Relaxed structures: FeNi2

Films of FeNi2 with (100) faces were cut to different thicknesses. Each has the bulk's composition, and bare surfaces. Indices refer to the conventional cell of the ordered crystal (I4/mmm). On the cubic axes of the simpler crystal in which Fe and Ni aren't told apart, (100) is of the type {110}. The in-plane lattice was held at the bulk's, and all atoms relaxed.

The (100) surface of FeNi2 (I4/mmm), 3.8 Å film, spin-polarized, relaxed in PBE (VASP):
9
Lattice="10.5916 0 0 0 2.5136 0 0 0 15.5136" pbc="T T F"
Ni 1.727 1.257 6.576
Fe 5.296 1.257 6.616
Ni 8.864 1.257 6.576
Fe 0 0 7.757
Ni 3.496 0 7.757
Ni 7.095 0 7.757
Ni 1.727 1.257 8.938
Fe 5.296 1.257 8.897
Ni 8.864 1.257 8.938

The (100) surface of FeNi2 (I4/mmm), 5.0 Å film, spin-polarized, relaxed in PBE (VASP):
12
Lattice="10.5916 0 0 0 2.5136 0 0 0 16.7703" pbc="T T F"
Ni 1.714 1.257 6.596
Fe 5.296 1.257 6.615
Ni 8.877 1.257 6.596
Ni 3.498 0 7.675
Ni 7.093 0 7.675
Fe 0 0 7.764
Fe 5.296 1.257 9.007
Ni 1.798 1.257 9.095
Ni 8.794 1.257 9.095
Fe 0 0 10.155
Ni 3.581 0 10.175
Ni 7.01 0 10.175

The (100) surface of FeNi2 (I4/mmm), 6.3 Å film, spin-polarized, relaxed in PBE (VASP):
15
Lattice="10.5916 0 0 0 2.5136 0 0 0 18.0271" pbc="T T F"
Ni 1.764 1.257 6.593
Fe 5.296 1.257 6.6
Ni 8.828 1.257 6.593
Fe 0 0 7.673
Ni 3.531 0 7.703
Ni 7.06 0 7.703
Ni 1.739 1.257 9.014
Fe 5.296 1.257 9.014
Ni 8.853 1.257 9.014
Ni 3.531 0 10.324
Ni 7.06 0 10.324
Fe 0 0 10.354
Ni 1.764 1.257 11.434
Fe 5.296 1.257 11.427
Ni 8.828 1.257 11.434
